Relaxed structures: MgPb4Se4Te

In MgPb4Se4Te, every Mg atom was replaced by Zn or Hg. Each began in the structure of MgPb4Se4Te, and the atoms and the lattice relaxed within its symmetry.

MgPb4Se4Te (I4mm), unstable to distortion according to a learned potential, relaxed in PBEsol (VASP):
{"group": "I4mm", "cell": {"a": 4.333, "c": 30.097}, "sites": [["Mg", "2a", 0, 0, 0.9953], ["Pb", "2a", 0, 0, 0.2018], ["Pb", "2a", 0, 0, 0.4042], ["Pb", "2a", 0, 0, 0.5976], ["Pb", "2a", 0, 0, 0.8009], ["Se", "2a", 0, 0, 0.3007], ["Se", "2a", 0, 0, 0.4996], ["Se", "2a", 0, 0, 0.7014], ["Se", "2a", 0, 0, 0.9072], ["Te", "2a", 0, 0, 0.0913]]}

ZnPb4Se4Te (I4mm), unstable to distortion according to a learned potential, relaxed in PBEsol (VASP):
{"group": "I4mm", "cell": {"a": 4.337, "c": 29.71}, "sites": [["Pb", "2a", 0, 0, 0.2011], ["Pb", "2a", 0, 0, 0.4063], ["Pb", "2a", 0, 0, 0.5967], ["Pb", "2a", 0, 0, 0.8019], ["Se", "2a", 0, 0, 0.2998], ["Se", "2a", 0, 0, 0.5], ["Se", "2a", 0, 0, 0.7026], ["Se", "2a", 0, 0, 0.9118], ["Te", "2a", 0, 0, 0.0849], ["Zn", "2a", 0, 0, 0.9951]]}

HgPb4Se4Te (I4mm), unstable to distortion according to a learned potential, relaxed in PBEsol (VASP):
{"group": "I4mm", "cell": {"a": 4.352, "c": 30.1}, "sites": [["Hg", "2a", 0, 0, 0.9964], ["Pb", "2a", 0, 0, 0.2024], ["Pb", "2a", 0, 0, 0.4039], ["Pb", "2a", 0, 0, 0.5971], ["Pb", "2a", 0, 0, 0.801], ["Se", "2a", 0, 0, 0.3009], ["Se", "2a", 0, 0, 0.4996], ["Se", "2a", 0, 0, 0.7011], ["Se", "2a", 0, 0, 0.9045], ["Te", "2a", 0, 0, 0.0931]]}
